Relaxed structures: CaMn2As2

Biaxial strain was applied to CaMn2As2 in the (0001) plane. Positive strain is tensile. The atoms and the rest of the lattice relaxed, so that the only stress is the imposed one.

CaMn2As2 (P-3m1), spin-polarized, not the ground state, relaxed in r2SCAN (our DFT code):
{"group": "P-3m1", "cell": {"a": 4.285, "c": 7.069}, "sites": [["As", "2d", "1/3", "2/3", 0.7461], ["Ca", "1a", 0, 0, 0], ["Mn", "2d", "1/3", "2/3", 0.3679]]}

CaMn2As2 (P-3m1), spin-polarized, not the ground state, relaxed in TM (VASP):
{"group": "P-3m1", "cell": {"a": 3.944, "c": 6.944}, "sites": [["As", "2d", "1/3", "2/3", 0.7315], ["Ca", "1a", 0, 0, 0], ["Mn", "2d", "1/3", "2/3", 0.3851]]}

CaMn2As2 (P-3m1), spin-polarized, not the ground state, relaxed in HSE06 (our DFT code):
{"group": "P-3m1", "cell": {"a": 4.327, "c": 7.096}, "sites": [["As", "2d", "1/3", "2/3", 0.7479], ["Ca", "1a", 0, 0, 0], ["Mn", "2d", "1/3", "2/3", 0.3663]]}

CaMn2As2 (P-3m1), spin-polarized, not the ground state, relaxed in HISS (our DFT code):
{"group": "P-3m1", "cell": {"a": 4.332, "c": 7.111}, "sites": [["As", "2d", "1/3", "2/3", 0.7478], ["Ca", "1a", 0, 0, 0], ["Mn", "2d", "1/3", "2/3", 0.366]]}

CaMn2As2 (P-3m1), +1% biaxial strain in the (0001) plane, spin-polarized, not the ground state, relaxed in r2SCAN (our DFT code):
{"group": "P-3m1", "cell": {"a": 4.328, "c": 7.024}, "sites": [["As", "2d", "1/3", "2/3", 0.7462], ["Ca", "1a", 0, 0, 0], ["Mn", "2d", "1/3", "2/3", 0.3666]]}

CaMn2As2 (P-3m1), +1% biaxial strain in the (0001) plane, spin-polarized, not the ground state, relaxed in PBEsol (our DFT code):
{"group": "P-3m1", "cell": {"a": 3.924, "c": 6.87}, "sites": [["As", "2d", "1/3", "2/3", 0.7282], ["Ca", "1a", 0, 0, 0], ["Mn", "2d", "1/3", "2/3", 0.3854]]}

CaMn2As2 (P-3m1), +1% biaxial strain in the (0001) plane, spin-polarized, not the ground state, relaxed in HSE06 (our DFT code):
{"group": "P-3m1", "cell": {"a": 4.371, "c": 7.051}, "sites": [["As", "2d", "1/3", "2/3", 0.7478], ["Ca", "1a", 0, 0, 0], ["Mn", "2d", "1/3", "2/3", 0.365]]}

CaMn2As2 (P-3m1), +2% biaxial strain in the (0001) plane, spin-polarized, not the ground state, relaxed in r2SCAN (our DFT code):
{"group": "P-3m1", "cell": {"a": 4.371, "c": 6.979}, "sites": [["As", "2d", "1/3", "2/3", 0.7462], ["Ca", "1a", 0, 0, 0], ["Mn", "2d", "1/3", "2/3", 0.3652]]}

CaMn2As2 (P-3m1), +2% biaxial strain in the (0001) plane, spin-polarized, not the ground state, relaxed in PBEsol (our DFT code):
{"group": "P-3m1", "cell": {"a": 3.963, "c": 6.829}, "sites": [["As", "2d", "1/3", "2/3", 0.7281], ["Ca", "1a", 0, 0, 0], ["Mn", "2d", "1/3", "2/3", 0.3831]]}

CaMn2As2 (P-3m1), +2% biaxial strain in the (0001) plane, spin-polarized, not the ground state, relaxed in TM (VASP):
{"group": "P-3m1", "cell": {"a": 4.015, "c": 6.879}, "sites": [["As", "2d", "1/3", "2/3", 0.7321], ["Ca", "1a", 0, 0, 0], ["Mn", "2d", "1/3", "2/3", 0.3843]]}

CaMn2As2 (P-3m1), +2% biaxial strain in the (0001) plane, spin-polarized, not the ground state, relaxed in HSE06 (our DFT code):
{"group": "P-3m1", "cell": {"a": 4.414, "c": 7.007}, "sites": [["As", "2d", "1/3", "2/3", 0.7478], ["Ca", "1a", 0, 0, 0], ["Mn", "2d", "1/3", "2/3", 0.3638]]}

CaMn2As2 (P-3m1), +3% biaxial strain in the (0001) plane, spin-polarized, not the ground state, relaxed in r2SCAN (our DFT code):
{"group": "P-3m1", "cell": {"a": 4.413, "c": 6.938}, "sites": [["As", "2d", "1/3", "2/3", 0.7463], ["Ca", "1a", 0, 0, 0], ["Mn", "2d", "1/3", "2/3", 0.3639]]}

CaMn2As2 (P-3m1), +3% biaxial strain in the (0001) plane, spin-polarized, not the ground state, relaxed in PBEsol (our DFT code):
{"group": "P-3m1", "cell": {"a": 4.001, "c": 6.791}, "sites": [["As", "2d", "1/3", "2/3", 0.7284], ["Ca", "1a", 0, 0, 0], ["Mn", "2d", "1/3", "2/3", 0.381]]}

CaMn2As2 (P-3m1), +3% biaxial strain in the (0001) plane, spin-polarized, not the ground state, relaxed in TM (VASP):
{"group": "P-3m1", "cell": {"a": 4.055, "c": 6.792}, "sites": [["As", "2d", "1/3", "2/3", 0.7318], ["Ca", "1a", 0, 0, 0], ["Mn", "2d", "1/3", "2/3", 0.378]]}

CaMn2As2 (P-3m1), +3% biaxial strain in the (0001) plane, spin-polarized, not the ground state, relaxed in HSE06 (our DFT code):
{"group": "P-3m1", "cell": {"a": 4.457, "c": 6.961}, "sites": [["As", "2d", "1/3", "2/3", 0.7479], ["Ca", "1a", 0, 0, 0], ["Mn", "2d", "1/3", "2/3", 0.3626]]}

CaMn2As2 (P-3m1), +3% biaxial strain in the (0001) plane, spin-polarized, not the ground state, relaxed in HISS (our DFT code):
{"group": "P-3m1", "cell": {"a": 4.463, "c": 6.983}, "sites": [["As", "2d", "1/3", "2/3", 0.7478], ["Ca", "1a", 0, 0, 0], ["Mn", "2d", "1/3", "2/3", 0.3628]]}

CaMn2As2 (P-3m1), +3% biaxial strain in the (0001) plane, other dimensions held, spin-polarized, not the ground state, relaxed in r2SCAN (our DFT code):
{"group": "P-3m1", "cell": {"a": 4.413, "c": 7.069}, "sites": [["As", "2d", "1/3", "2/3", 0.7446], ["Ca", "1a", 0, 0, 0], ["Mn", "2d", "1/3", "2/3", 0.3659]]}

CaMn2As2 (P-3m1), +3% biaxial strain in the (0001) plane, other dimensions held, spin-polarized, not the ground state, relaxed in PBEsol (our DFT code):
{"group": "P-3m1", "cell": {"a": 4.001, "c": 6.914}, "sites": [["As", "2d", "1/3", "2/3", 0.7265], ["Ca", "1a", 0, 0, 0], ["Mn", "2d", "1/3", "2/3", 0.3831]]}

CaMn2As2 (P-3m1), +3% biaxial strain in the (0001) plane, other dimensions held, spin-polarized, not the ground state, relaxed in TM (VASP):
{"group": "P-3m1", "cell": {"a": 4.055, "c": 6.959}, "sites": [["As", "2d", "1/3", "2/3", 0.7306], ["Ca", "1a", 0, 0, 0], ["Mn", "2d", "1/3", "2/3", 0.3845]]}

CaMn2As2 (P-3m1), +3% biaxial strain in the (0001) plane, other dimensions held, spin-polarized, not the ground state, relaxed in HSE06 (our DFT code):
{"group": "P-3m1", "cell": {"a": 4.457, "c": 7.096}, "sites": [["As", "2d", "1/3", "2/3", 0.7458], ["Ca", "1a", 0, 0, 0], ["Mn", "2d", "1/3", "2/3", 0.3645]]}
